Magnetic moments of HfMn6Ge4Si2 (P6/mmm)

The starting structure is that of HfMn6Ge6 (P6/mmm), with the Ge on one of its sites replaced by Si.

Method
VASP relaxed the atoms and the lattice in PBE, with PBE PAW potentials (Si, Mn_pv, Ge_d, Hf_pv), a 520 eV cutoff, Gaussian smearing of 0.1 eV and 6×6×2 k-points along the computed cell's own vectors. The spins are collinear and spin–orbit coupling is left out, so no moment has an orbital part. An atom's moment is the part within a sphere round it, so the atoms' moments needn't add up to the cell's. In a test, such moments on V to Ni lay typically 0.2 to 0.4 μB from measured ordered moments. In a test, a search of spin orders like the one below ended with antiparallel spins for three in four known antiferromagnets, and with parallel ones for seven in eight ferromagnets.

Computing times, on virtual CPUs of a shared Intel Xeon server
Method | k-points | Work | Runs | Total CPU time
PBE (VASP) | 6×6×2 | 1 cell of 26 atoms, relaxed | 7 | 4.1 h
A total includes any relaxation, mostly from another method's geometry, and further runs for band edges, spin states, other properties or references, whose cells and meshes can differ.

The PBE formation energy is against the pure elements, each relaxed by the same method, and has no fitted corrections. In a test on known compounds, such values lay typically 0.05 eV per atom from measured enthalpies, and over 0.18 in one case of ten. It doesn't show whether the crystal is stable against other compounds.

Structure
The crystal is hexagonal (P6/mmm). Its 26-atom cell in extended XYZ format, in Å:
26
Lattice="5.0772 0 0 -2.5386 4.397 0 0 0 15.939" pbc="T T T"
Si 2.539 1.466 3.985
Si 0 2.931 3.985
Si 2.539 1.466 11.954
Si 0 2.931 11.954
Mn -1.269 2.198 5.944
Mn -1.269 2.198 2.025
Mn 1.269 2.198 2.025
Mn 2.539 0 2.025
Mn 1.269 2.198 5.944
Mn 2.539 0 5.944
Mn -1.269 2.198 13.914
Mn -1.269 2.198 9.995
Mn 1.269 2.198 9.995
Mn 2.539 0 9.995
Mn 1.269 2.198 13.914
Mn 2.539 0 13.914
Ge 0 0 5.244
Ge 0 2.931 0
Ge 0 0 2.726
Ge 2.539 1.466 0
Ge 0 0 13.213
Ge 0 2.931 7.969
Ge 0 0 10.695
Ge 2.539 1.466 7.969
Hf 0 0 0
Hf 0 0 7.969

Spin moments in μB, in the same order of atoms:
PBE: −0.09 −0.09 0.09 0.09 2.00 2.00 2.00 2.00 2.00 2.00 −2.00 −2.00 −2.00 −2.00 −2.00 −2.00 −0.08 0.00 −0.08 0.00 0.08 0.00 0.08 0.00 0.00 0.00

Results
Net spin moment of the 26-atom cell: PBE gives 0.00 μB
Formation energy: PBE gives −0.338 eV/atom
Volume: PBE gives 13.69 Å³ per atom

In PBE the state given has antiparallel spins that cancel, and no gap or one of under 0.1 eV. Its spins started with sizes of 4 μB on Mn. The cell was doubled to hold this order. The crystal was first relaxed from a start with parallel spins, and two other patterns of signs were then tried at that geometry. The lower lay 18 meV per atom of Mn below the first state, so it was relaxed in its turn and is the one given. The first had parallel spins, with a net moment of 22.77 μB for this cell. An order that wasn't tried may lie lower. The relaxation kept the symmetry of the atoms and their starting spins. Any distortions of under 0.02 Å were then averaged out.